Relaxed structures: BaSrPb2O6

In BaSrPb2O6, every Pb atom was replaced by Zr or Hf. Each began in the structure of BaSrPb2O6, and the atoms and the lattice relaxed within its symmetry.

BaSrPb2O6 (Imm2), relaxed in HSE06 (our DFT code):
{"group": "Imm2", "cell": {"a": 5.977, "b": 8.407, "c": 6.01}, "sites": [["Ba", "2b", 0, 0.5, 0.4947], ["O", "2a", 0, 0, 0.0958], ["O", "2b", 0, 0.5, 0.9285], ["O", "8e", 0.2401, 0.2023, 0.7402], ["Pb", "4d", 0, 0.2495, 0.0013], ["Sr", "2a", 0, 0, 0.5178]]}

BaSrPb2O6 (Imm2), relaxed in LDA (VASP):
{"group": "Imm2", "cell": {"a": 5.922, "b": 8.36, "c": 5.991}, "sites": [["Ba", "2b", 0, 0.5, 0.4932], ["O", "2a", 0, 0, 0.1036], ["O", "2b", 0, 0.5, 0.9214], ["O", "8e", 0.2394, 0.1964, 0.7399], ["Pb", "4d", 0, 0.2492, 0.0017], ["Sr", "2a", 0, 0, 0.5189]]}

BaSrPb2O6 (Imm2), relaxed in HISS (our DFT code):
{"group": "Imm2", "cell": {"a": 5.931, "b": 8.337, "c": 5.963}, "sites": [["Ba", "2b", 0, 0.5, 0.4961], ["O", "2a", 0, 0, 0.0907], ["O", "2b", 0, 0.5, 0.9338], ["O", "8e", 0.2404, 0.206, 0.7403], ["Pb", "4d", 0, 0.2495, 0.0011], ["Sr", "2a", 0, 0, 0.516]]}

BaSrZr2O6 (Imm2), relaxed in HSE06 (our DFT code):
{"group": "Imm2", "cell": {"a": 5.875, "b": 8.266, "c": 5.883}, "sites": [["Ba", "2b", 0, 0.5, 0.4991], ["O", "2a", 0, 0, 0.07], ["O", "2b", 0, 0.5, 0.952], ["O", "8e", 0.2426, 0.2184, 0.7417], ["Sr", "2a", 0, 0, 0.5103], ["Zr", "4d", 0, 0.2498, 0.0009]]}

BaSrZr2O6 (Imm2), relaxed in PBEsol (our DFT code):
{"group": "Imm2", "cell": {"a": 5.855, "b": 8.231, "c": 5.87}, "sites": [["Ba", "2b", 0, 0.5, 0.4986], ["O", "2a", 0, 0, 0.0774], ["O", "2b", 0, 0.5, 0.9467], ["O", "8e", 0.2417, 0.2148, 0.7408], ["Sr", "2a", 0, 0, 0.5119], ["Zr", "4d", 0, 0.2496, 0.0012]]}

BaSrZr2O6 (Imm2), relaxed in LDA (VASP):
{"group": "Imm2", "cell": {"a": 5.81, "b": 8.17, "c": 5.836}, "sites": [["Ba", "2b", 0, 0.5, 0.4985], ["O", "2a", 0, 0, 0.08], ["O", "2b", 0, 0.5, 0.9448], ["O", "8e", 0.2413, 0.2134, 0.7405], ["Sr", "2a", 0, 0, 0.5124], ["Zr", "4d", 0, 0.2495, 0.0012]]}

BaSrZr2O6 (Imm2), relaxed in HISS (our DFT code):
{"group": "Imm2", "cell": {"a": 5.859, "b": 8.246, "c": 5.869}, "sites": [["Ba", "2b", 0, 0.5, 0.4992], ["O", "2a", 0, 0, 0.0689], ["O", "2b", 0, 0.5, 0.9531], ["O", "8e", 0.2426, 0.219, 0.7418], ["Sr", "2a", 0, 0, 0.5099], ["Zr", "4d", 0, 0.2498, 0.0007]]}

BaSrHf2O6 (Imm2), relaxed in HSE06 (our DFT code):
{"group": "Imm2", "cell": {"a": 5.854, "b": 8.241, "c": 5.86}, "sites": [["Ba", "2b", 0, 0.5, 0.4994], ["Hf", "4d", 0, 0.2498, 0.0006], ["O", "2a", 0, 0, 0.0647], ["O", "2b", 0, 0.5, 0.9562], ["O", "8e", 0.2432, 0.2212, 0.7425], ["Sr", "2a", 0, 0, 0.5085]]}

BaSrHf2O6 (Imm2), relaxed in LDA (VASP):
{"group": "Imm2", "cell": {"a": 5.766, "b": 8.116, "c": 5.785}, "sites": [["Ba", "2b", 0, 0.5, 0.4993], ["Hf", "4d", 0, 0.2496, 0.0007], ["O", "2a", 0, 0, 0.0703], ["O", "2b", 0, 0.5, 0.9532], ["O", "8e", 0.2422, 0.2188, 0.7416], ["Sr", "2a", 0, 0, 0.5093]]}

BaSrHf2O6 (Imm2), relaxed in HISS (our DFT code):
{"group": "Imm2", "cell": {"a": 5.837, "b": 8.219, "c": 5.844}, "sites": [["Ba", "2b", 0, 0.5, 0.4995], ["Hf", "4d", 0, 0.2498, 0.0005], ["O", "2a", 0, 0, 0.0637], ["O", "2b", 0, 0.5, 0.9573], ["O", "8e", 0.2432, 0.2218, 0.7426], ["Sr", "2a", 0, 0, 0.5083]]}

BaSrZr2O6 (Imm2), held on the lattice of BaSrPb2O6, relaxed in HSE06 (our DFT code):
{"group": "Imm2", "cell": {"a": 5.977, "b": 8.408, "c": 6.01}, "sites": [["Ba", "2b", 0, 0.5, 0.501], ["O", "2a", 0, 0, 0.0577], ["O", "2b", 0, 0.5, 0.9579], ["O", "8e", 0.2438, 0.2231, 0.742], ["Sr", "2a", 0, 0, 0.5124], ["Zr", "4d", 0, 0.2501, 0.0015]]}

BaSrZr2O6 (Imm2), held on the lattice of BaSrPb2O6, relaxed in PBEsol (our DFT code):
{"group": "Imm2", "cell": {"a": 5.981, "b": 8.439, "c": 6.037}, "sites": [["Ba", "2b", 0, 0.5, 0.5016], ["O", "2a", 0, 0, 0.0602], ["O", "2b", 0, 0.5, 0.9537], ["O", "8e", 0.2431, 0.2206, 0.7405], ["Sr", "2a", 0, 0, 0.5173], ["Zr", "4d", 0, 0.2502, 0.0025]]}

BaSrZr2O6 (Imm2), held on the lattice of BaSrPb2O6, relaxed in r2SCAN (our DFT code):
{"group": "Imm2", "cell": {"a": 5.999, "b": 8.449, "c": 6.048}, "sites": [["Ba", "2b", 0, 0.5, 0.5013], ["O", "2a", 0, 0, 0.0584], ["O", "2b", 0, 0.5, 0.9579], ["O", "8e", 0.2435, 0.2229, 0.7415], ["Sr", "2a", 0, 0, 0.5126], ["Zr", "4d", 0, 0.2501, 0.0018]]}

BaSrZr2O6 (Imm2), held on the lattice of BaSrPb2O6, relaxed in LDA (VASP):
{"group": "Imm2", "cell": {"a": 5.922, "b": 8.36, "c": 5.991}, "sites": [["Ba", "2b", 0, 0.5, 0.5004], ["O", "2a", 0, 0, 0.0672], ["O", "2b", 0, 0.5, 0.9508], ["O", "8e", 0.2426, 0.2182, 0.7409], ["Sr", "2a", 0, 0, 0.5147], ["Zr", "4d", 0, 0.25, 0.0016]]}

BaSrZr2O6 (Imm2), held on the lattice of BaSrPb2O6, relaxed in HISS (our DFT code):
{"group": "Imm2", "cell": {"a": 5.931, "b": 8.336, "c": 5.963}, "sites": [["Ba", "2b", 0, 0.5, 0.5002], ["O", "2a", 0, 0, 0.0614], ["O", "2b", 0, 0.5, 0.957], ["O", "8e", 0.2435, 0.2222, 0.7424], ["Sr", "2a", 0, 0, 0.5101], ["Zr", "4d", 0, 0.2499, 0.0008]]}
